Crystal record: TaNbAu2 (Cmm2)

The starting structure is a calculated one from the Alexandria database (agm003628366).

Method
Structure relaxed by r2SCAN in the program VASP. Relaxed separately: the machine-learned potential PET-OMat-S.

Computing times, on virtual CPUs of a shared Intel Xeon server
Method | k-points | One run
r2SCAN (VASP) | 14×14×5 | not given
r2SCAN (GPAW) | 14×14×5 | 2.1 min on 8 CPUs
MS-B86bl (VASP) | 14×14×5 | not given
PET-OMat-S | n/a | under 1 s on 1 CPU
PBEsol+DMFT (w2dynamics) | 12×12×4 | not given
One run is the wall time to compute the 4-atom cell from scratch, at fixed geometry with those k-points, plus any analysis of its bands, orbitals and charges, which differs between methods. DMFT's k-points and times are for primitive cells, which can have fewer atoms, and one run covers its bands and all the iterations of its loop.

The Fermi velocity is from interpolated bands, which at times puts it 10 to 20% too low. The density of states is a broadened average over interpolated bands, and can be 20% or more from the value at the Fermi level itself.

Structure
data_TaNbAu2
_symmetry_space_group_name_H-M 'Cmm2'
_symmetry_Int_Tables_number 35
_cell_length_a 3.846
_cell_length_b 4.249
_cell_length_c 8.65
_cell_angle_alpha 90
_cell_angle_beta 90
_cell_angle_gamma 90
loop_
_atom_site_label
_atom_site_fract_x
_atom_site_fract_y
_atom_site_fract_z
Nb1 0 0.5 0.7432
Ta1 0 0 0.0022
Au1 0 0 0.5005
Au2 0 0.5 0.242

Properties
Property | r2SCAN | PET-OMat-S
Formation energy (eV/atom) | −0.128 | −0.117
Volume per atom (Å³) | 17.67 | 17.98
Bulk modulus (GPa) | n/a | 157
Density of states at E_F (states/eV per atom) | 0.71 | n/a
Mean Fermi velocity (10⁵ m/s) | 5.0 | n/a

It has no band gap in r2SCAN, and the states at the Fermi level are mainly Nb d and Ta d. Dynamical mean-field theory (PBEsol+DMFT in w2dynamics; U = 3 eV and J = 0.48 eV on Nb d) describes the paramagnet at 600 K. Such results depend on U and J. The paramagnet is a Fermi liquid. It has a mass enhancement of 1.0 and no large unscreened d moment.

Stability
At 0 K, PET-OMat-S finds no imaginary vibration in a supercell of 64 atoms.